Relaxed structures: In3Ga3Se4Te2

Sheets with different numbers of layers were taken from layered In3Ga3Se4Te2, stacked as in the bulk. Each sheet stands free in vacuum, and its atoms and in-plane lattice relaxed.

In3Ga3Se4Te2 (Cm), relaxed in PBE+D3(BJ) (GPAW):
{"group": "Cm", "cell": {"a": 16.715, "b": 4.0, "c": 12.595, "beta": 125.26}, "sites": [["Ga", "2a", 0.074, 0, 0.9847], ["Ga", "2a", 0.2381, 0.5, 0.3104], ["Ga", "2a", 0.2594, 0, 0.6832], ["In", "2a", 0.1013, 0.5, 0.3507], ["In", "2a", 0.408, 0, 0.6647], ["In", "2a", 0.4269, 0.5, 0.0045], ["Se", "2a", 0.0375, 0, 0.7642], ["Se", "2a", 0.0917, 0, 0.4824], ["Se", "2a", 0.1866, 0.5, 0.0804], ["Se", "2a", 0.244, 0.5, 0.7913], ["Te", "2a", 0.3672, 0, 0.4108], ["Te", "2a", 0.4012, 0, 0.1387]]}

A sheet of In3Ga3Se4Te2 (Cm), 1 layer, relaxed in PBE+D3(BJ) (GPAW):
12
Lattice="10.5196 -0.0007 0 -0.7584 3.9224 0 0 0 18.4987" pbc="T T F"
Te 9.006 1.741 6.471
Se 2.376 0.459 6.816
Se 5.135 3.027 6.803
In 0.054 0.01 8.036
Ga 2.999 2.614 7.95
In 6.709 1.297 8.069
In 2.92 2.599 10.57
Ga 6.85 1.324 10.683
Ga 9.757 3.921 10.651
Se 9.065 1.753 11.751
Se 2.116 0.409 11.869
Te 5.342 3.067 12.026

A sheet of In3Ga3Se4Te2 (Cm), 2 layers, relaxed in PBE+D3(BJ) (GPAW):
24
Lattice="10.5235 -0.0023 0 -0.7593 3.9271 0 0 0 26.8284" pbc="T T F"
Te 9.011 1.742 6.469
Se 2.381 0.46 6.804
Se 5.134 3.029 6.818
In 0.062 0.012 8.026
Ga 2.989 2.615 7.951
In 6.718 1.299 8.07
Ga 0.005 0.001 10.641
In 2.895 2.597 10.571
Ga 6.857 1.326 10.68
Se 9.081 1.756 11.735
Se 2.112 0.408 11.882
Te 5.327 3.067 11.999
Te 7.794 3.544 14.839
Se 4.658 0.9 15.135
Se 1.142 2.258 15.127
Ga 2.513 0.486 16.268
In 9.365 1.811 16.389
In 5.477 3.096 16.398
In 2.442 0.472 18.892
Ga 9.294 1.797 19
Ga 5.617 3.123 19.011
Se 7.831 3.551 20.085
Se 0.896 2.21 20.207
Te 4.865 0.941 20.348
